Relaxed structures: Pd5AuAl6

One point defect at a time was put into Pd5AuAl6: Al vacancy (next to 6 Al, 2 Au and 6 Pd); Pd vacancy (site 2 of 3); Au-on-Pd antisite (site 2 of 3). The perfect cell has 24 atoms. Its lattice was held, and the atoms relaxed.

Pd5AuAl6 (P2/m), relaxed in PBEsol:
{"group": "P2/m", "cell": {"a": 4.345, "b": 6.079, "c": 6.852, "beta": 107.77}, "sites": [["Al", "2j", 0.5, 0.2454, 0], ["Al", "4o", 0.1702, 0.2454, 0.3394], ["Au", "1b", 0, 0.5, 0], ["Pd", "1a", 0, 0, 0], ["Pd", "2m", 0.3381, 0, 0.6738], ["Pd", "2n", 0.3281, 0.5, 0.6609]]}

A neutral Al vacancy (next to 6 Al, 2 Au and 6 Pd) in Pd5AuAl6 (P2/m), 24-atom cell, relaxed in r2SCAN:
23
Lattice="-2.1761 0 6.5776 4.3623 6.0816 -0.0503 -4.3623 6.0816 0.0503" pbc="T T T"
Au 0.085 2.992 0.013
Al -2.181 4.594 0.025
Al 2.181 4.608 -0.025
Al 2.181 7.596 -0.025
Pd -0.01 12.156 0.018
Pd 2.177 6.097 2.129
Al 0.021 1.496 2.226
Pd -2.185 3.053 2.238
Al 0 4.58 2.217
Pd -2.176 6.058 2.175
Al -0.025 7.583 2.199
Pd -2.183 9.146 2.238
Al -0.002 10.673 2.221
Pd 0.007 3.064 4.34
Pd 0.009 9.134 4.339
Al -2.151 1.502 4.379
Al -2.174 4.591 4.357
Pd 0.01 6.097 4.398
Al -2.197 7.578 4.352
Al -2.176 10.662 4.361
Pd -4.363 6.058 4.452
Pd -2.166 6.074 6.56
Au -2.261 9.074 6.565

A neutral Al vacancy (next to 6 Al, 2 Au and 6 Pd) in Pd5AuAl6 (P2/m), 24-atom cell, relaxed in PBEsol:
23
Lattice="-2.1729 0 6.552 4.3448 6.0788 -0.0538 -4.3448 6.0788 0.0538" pbc="T T T"
Au 0.085 2.99 0.01
Al -2.172 4.602 0.027
Al 2.172 4.599 -0.027
Pd 4.334 6.072 -0.038
Al 2.172 7.594 -0.027
Pd 2.166 6.098 2.12
Al 0.026 1.495 2.208
Pd -2.179 3.047 2.23
Al -0.003 4.579 2.206
Pd -2.17 6.053 2.171
Al -0.036 7.579 2.185
Pd -2.177 9.144 2.233
Al -0.005 10.666 2.21
Pd 0.005 3.065 4.319
Al -2.168 4.587 4.342
Al -2.199 7.574 4.344
Pd 0.007 9.126 4.322
Al -2.17 10.657 4.346
Al -2.136 1.5 4.367
Pd -4.348 6.053 4.435
Pd 0.006 6.098 4.378
Pd -2.162 6.072 6.536
Au -2.258 9.069 6.542

A neutral Pd vacancy (site 2 of 3) in Pd5AuAl6 (P2/m), 24-atom cell, relaxed in r2SCAN:
23
Lattice="-2.1761 0 6.5776 4.3623 6.0816 -0.0503 -4.3623 6.0816 0.0503" pbc="T T T"
Au -0.002 3.016 0.039
Pd -0.012 6.082 0.018
Au -0.002 9.147 0.039
Pd -2.191 6.082 2.14
Pd 2.201 6.082 2.094
Al 0 4.583 2.231
Al 0 7.58 2.231
Al 0 1.458 2.291
Pd -2.188 3.059 2.254
Pd -2.188 9.105 2.254
Al 0 10.705 2.291
Al -2.111 1.458 4.349
Pd 0.014 3.039 4.343
Pd 0.014 9.124 4.343
Al -2.111 10.705 4.349
Al -2.236 4.626 4.36
Pd -0.006 6.082 4.42
Al -2.236 7.537 4.36
Pd -2.165 0 6.546
Al -4.352 4.634 6.494
Al -4.352 7.53 6.494
Al -0.003 4.576 6.552
Al -0.003 7.587 6.552

A neutral Pd vacancy (site 2 of 3) in Pd5AuAl6 (P2/m), 24-atom cell, relaxed in PBEsol:
23
Lattice="-2.1729 0 6.552 4.3448 6.0788 -0.0538 -4.3448 6.0788 0.0538" pbc="T T T"
Au -0.002 3.012 0.04
Al 2.164 4.57 -0.027
Pd -0.006 6.079 0.023
Al 2.164 7.587 -0.027
Au -0.002 9.146 0.04
Pd -2.178 6.079 2.123
Pd 2.187 6.079 2.079
Pd -2.184 3.061 2.245
Al -0.003 4.58 2.222
Al -0.003 7.577 2.222
Pd -2.184 9.097 2.245
Al -0.002 1.454 2.286
Al -0.002 10.704 2.286
Al -2.101 1.454 4.332
Pd 0.013 3.048 4.324
Al -2.233 4.627 4.344
Al -2.233 7.53 4.344
Pd 0.013 9.11 4.324
Al -2.101 10.703 4.332
Pd -0.009 6.079 4.404
Al -4.34 4.634 6.464
Pd 2.175 6.079 6.476
Al -4.34 7.523 6.464

A neutral Au-on-Pd antisite (site 2 of 3) in Pd5AuAl6 (P2/m), 24-atom cell, relaxed in r2SCAN:
24
Lattice="-2.1761 0 6.5776 4.3623 6.0816 -0.0503 -4.3623 6.0816 0.0503" pbc="T T T"
Al 2.183 4.586 -0.021
Pd 0.013 6.082 0.013
Pd 4.343 6.082 -0.01
Al 2.183 7.577 -0.021
Al -2.183 4.554 0.078
Al -2.183 7.609 0.078
Pd -2.153 6.082 2.14
Pd 2.173 6.082 2.102
Al 0 1.516 2.192
Al 0.002 4.583 2.216
Al 0.002 7.581 2.216
Al 0 10.647 2.192
Pd -2.189 3.028 2.27
Pd -2.189 9.135 2.27
Pd 0.008 3.036 4.323
Al -2.135 4.579 4.338
Al -2.135 7.584 4.338
Pd 0.008 9.128 4.323
Al -2.219 1.5 4.354
Pd 0.001 6.082 4.418
Al -2.219 10.663 4.354
Au -4.362 6.082 4.497
Au -2.174 3.052 6.533
Au -2.174 9.111 6.533

A neutral Au-on-Pd antisite (site 2 of 3) in Pd5AuAl6 (P2/m), 24-atom cell, relaxed in PBEsol:
24
Lattice="-2.1729 0 6.552 4.3448 6.0788 -0.0538 -4.3448 6.0788 0.0538" pbc="T T T"
Al 2.175 4.584 -0.023
Pd 0.011 6.079 0.012
Pd 4.328 6.079 -0.015
Al 2.175 7.573 -0.023
Al -2.174 4.551 0.079
Al -2.174 7.607 0.079
Pd -2.146 6.079 2.133
Pd 2.165 6.079 2.091
Al -0.002 1.516 2.183
Al 0 4.581 2.207
Al 0 7.576 2.207
Al -0.002 10.642 2.183
Pd -2.184 3.025 2.262
Pd -2.184 9.132 2.262
Al -2.214 1.499 4.338
Pd 0.005 3.033 4.307
Al -2.131 4.578 4.321
Al -2.131 7.58 4.321
Pd 0.005 9.124 4.307
Al -2.214 10.659 4.338
Pd -0.005 6.079 4.401
Au -4.349 6.079 4.481
Au -2.169 3.051 6.507
Au -2.169 9.106 6.507
